Relaxed structures: LaTiNO2

In LaTiNO2, every Ti atom was replaced by Ge, Zr or Hf. Each began in the structure of LaTiNO2, and the atoms and the lattice relaxed within its symmetry.

LaGeNO2 (I212121), unstable to distortion according to a learned potential, relaxed in PBEsol (Quantum ESPRESSO):
{"group": "I2_12_12_1", "cell": {"a": 5.465, "b": 5.513, "c": 7.664}, "sites": [["Ge", "4a", 0.2256, 0, 0.75], ["La", "4b", 0.25, 0.4953, 0.5], ["N", "4c", 0, 0.25, 0.711], ["O", "4b", 0.25, 0.0587, 0], ["O", "4c", 0, 0.25, 0.2762]]}

LaZrNO2 (I212121), relaxed in r2SCAN (VASP):
{"group": "I2_12_12_1", "cell": {"a": 5.882, "b": 5.891, "c": 8.179}, "sites": [["La", "4a", 0.2282, 0, 0.75], ["N", "4c", 0, 0.25, 0.9358], ["O", "4a", 0.1405, 0.5, 0.25], ["O", "4c", 0, 0.25, 0.5597], ["Zr", "4b", 0.25, 0.4844, 0]]}

LaZrNO2 (I212121), relaxed in PBEsol (Quantum ESPRESSO):
{"group": "I2_12_12_1", "cell": {"a": 5.849, "b": 5.854, "c": 8.118}, "sites": [["La", "4b", 0.25, 0.4779, 0.5], ["N", "4c", 0, 0.25, 0.6849], ["O", "4b", 0.25, 0.1106, 0], ["O", "4c", 0, 0.25, 0.3111], ["Zr", "4a", 0.2348, 0, 0.75]]}

LaHfNO2 (I212121), relaxed in r2SCAN (VASP):
{"group": "I2_12_12_1", "cell": {"a": 5.844, "b": 5.848, "c": 8.074}, "sites": [["Hf", "4b", 0.25, 0.485, 0], ["La", "4a", 0.2308, 0, 0.75], ["N", "4c", 0, 0.25, 0.9393], ["O", "4a", 0.1479, 0.5, 0.25], ["O", "4c", 0, 0.25, 0.5537]]}

LaZrNO2 (I212121), held on the lattice of LaTiNO2, relaxed in r2SCAN (VASP):
{"group": "I2_12_12_1", "cell": {"a": 5.615, "b": 5.632, "c": 7.783}, "sites": [["La", "4b", 0.25, 0.4845, 0.5], ["N", "4c", 0, 0.25, 0.6807], ["O", "4b", 0.25, 0.1106, 0], ["O", "4c", 0, 0.25, 0.3046], ["Zr", "4a", 0.2367, 0, 0.75]]}

LaZrNO2 (I212121), held on the lattice of LaTiNO2, relaxed in PBEsol (Quantum ESPRESSO):
{"group": "I2_12_12_1", "cell": {"a": 5.578, "b": 5.604, "c": 7.726}, "sites": [["La", "4b", 0.25, 0.4844, 0.5], ["N", "4c", 0, 0.25, 0.6798], ["O", "4b", 0.25, 0.1114, 0], ["O", "4c", 0, 0.25, 0.3059], ["Zr", "4a", 0.2369, 0, 0.75]]}
